Relaxed structures: Ti3CoPd2Ge3

In Ti3CoPd2Ge3, every Ti atom was replaced by Zr or Ta. Each began in the structure of Ti3CoPd2Ge3, and the atoms and the lattice relaxed within its symmetry.

Zr3CoPd2Ge3 (Amm2), relaxed in r2SCAN (VASP):
{"group": "Amm2", "cell": {"a": 3.887, "b": 11.773, "c": 6.513}, "sites": [["Co", "2b", 0.5, 0, 0.745], ["Ge", "2a", 0, 0, 0.9676], ["Ge", "4e", 0.5, 0.1607, 0.5107], ["Pd", "4e", 0.5, 0.1249, 0.1218], ["Zr", "2a", 0, 0, 0.4255], ["Zr", "4d", 0, 0.2108, 0.7984]]}

Zr3CoPd2Ge3 (Amm2), relaxed in PBEsol (VASP):
{"group": "Amm2", "cell": {"a": 3.86, "b": 11.671, "c": 6.473}, "sites": [["Co", "2b", 0.5, 0, 0.746], ["Ge", "2a", 0, 0, 0.9694], ["Ge", "4e", 0.5, 0.1612, 0.5106], ["Pd", "4e", 0.5, 0.1242, 0.1216], ["Zr", "2a", 0, 0, 0.4239], ["Zr", "4d", 0, 0.2108, 0.7982]]}

Ta3CoPd2Ge3 (Amm2), relaxed in PBEsol (VASP):
{"group": "Amm2", "cell": {"a": 3.76, "b": 11.303, "c": 6.316}, "sites": [["Co", "2b", 0.5, 0, 0.737], ["Ge", "2a", 0, 0, 0.979], ["Ge", "4e", 0.5, 0.163, 0.508], ["Pd", "4e", 0.5, 0.1263, 0.1241], ["Ta", "2a", 0, 0, 0.4301], ["Ta", "4d", 0, 0.2071, 0.7949]]}

Zr3CoPd2Ge3 (Amm2), held on the lattice of Ti3CoPd2Ge3, relaxed in r2SCAN (VASP):
{"group": "Amm2", "cell": {"a": 3.729, "b": 11.362, "c": 6.32}, "sites": [["Co", "2b", 0.5, 0, 0.746], ["Ge", "2a", 0, 0, 0.9686], ["Ge", "4e", 0.5, 0.161, 0.5113], ["Pd", "4e", 0.5, 0.1239, 0.1221], ["Zr", "2a", 0, 0, 0.4219], ["Zr", "4d", 0, 0.2107, 0.7984]]}

Zr3CoPd2Ge3 (Amm2), held on the lattice of Ti3CoPd2Ge3, relaxed in PBEsol (VASP):
{"group": "Amm2", "cell": {"a": 3.696, "b": 11.294, "c": 6.291}, "sites": [["Co", "2b", 0.5, 0, 0.7462], ["Ge", "2a", 0, 0, 0.9699], ["Ge", "4e", 0.5, 0.1615, 0.511], ["Pd", "4e", 0.5, 0.1237, 0.1221], ["Zr", "2a", 0, 0, 0.4208], ["Zr", "4d", 0, 0.2105, 0.7984]]}
